Computed properties of BaSr2Mn2O8 (R3m)

BaSr2Mn2O8 was built from Ba3Mn2O8 (R-3m) by replacing 66.7% of the Ba by Sr in an ordered pattern.

Structure relaxed by HSE06 in our DFT code. Also run on that structure: local-orbital LDA+U (SIESTA; U = 4 eV on Mn 3d). Relaxed separately: r2SCAN (our DFT code).

Computing times, on virtual CPUs of a shared Intel Xeon server
Method | k-points | One run
HSE06 (our DFT code) | 3×3×3 | 2.3 min on 2 CPUs
r2SCAN (our DFT code) | 5×5×5 | 3.8 min on 1 CPU
LDA+U (SIESTA) | 5×5×5 | not given
r2SCAN+rVV10 (our DFT code) | 5×5×5 | 2.6 min on 1 CPU
PBEsol+DMFT (w2dynamics) | 8×8×8 | not given
One run is the wall time to compute the 13-atom cell from scratch, at fixed geometry with those k-points, plus any analysis of its bands, orbitals and charges, which differs between methods. Semilocal runs correct the energies, forces and stresses of HSE06 (our DFT code) for a coarse k-mesh, and a single run's time leaves them out. DMFT's k-points and times are for primitive cells, which can have fewer atoms, and one run covers its bands and all the iterations of its loop.

The formation energy's elemental references include antiferromagnetic fcc Mn. The HSE06 k-mesh is coarse, which can put its gap about 0.05 eV off. Bulk BaSr2Mn2O8 was computed with parallel spins. At its relaxed geometry under PBEsol, the lower of two antiparallel starts ends within 15 meV per magnetic atom, so the true order is left open.

Band gap (eV): HSE06 gives 3.40, r2SCAN gives 1.69, LDA+U gives 1.61
Formation energy (eV/atom): HSE06 gives −2.180, r2SCAN gives −2.540
Spin moment per atom (μB): HSE06 gives 0.31, r2SCAN gives 0.31, LDA+U gives 0.31
Volume per atom (Å³): HSE06 gives 14.50, r2SCAN gives 14.43
Harmonic-mean electron mass (m_e): r2SCAN gives 2.020

Dynamical mean-field theory (PBEsol+DMFT in w2dynamics; U = 6.8 eV and J = 0.76 eV on Mn d; a static U of 8 eV on O p) describes the paramagnet at 600 K. Such results depend on U and J, and a gap is typically 0.6 eV off. The paramagnet is an insulator, whose states are 58% Mn d just below the gap and 71% just above. It has a gap of about 1.5 eV and unscreened d moments of up to 1.8 μB.

At 0 K, HSE06 finds it unstable, with imaginary vibration at the zone centre (down to 74i cm⁻¹).

The crystal is trigonal (R3m). Its primitive cell in extended XYZ format, in Å:
13
Lattice="-2.8113 4.8693 0 2.8113 4.8693 0 -2.8113 -1.6231 -6.8833" pbc="T T T"
O 0 3.246 -0.153
O -2.811 4.869 -6.695
O -1.44 0.831 -2.043
O -1.376 7.287 -4.843
O -2.811 3.207 -2.043
O 0 4.904 -4.843
O -1.372 5.7 -2.043
O -1.435 2.417 -4.843
Mn -2.811 1.623 -5.393
Mn 0 6.492 -1.47
Sr 0 3.246 -6.881
Sr -2.811 4.869 -4.274
Ba 0 3.246 -2.659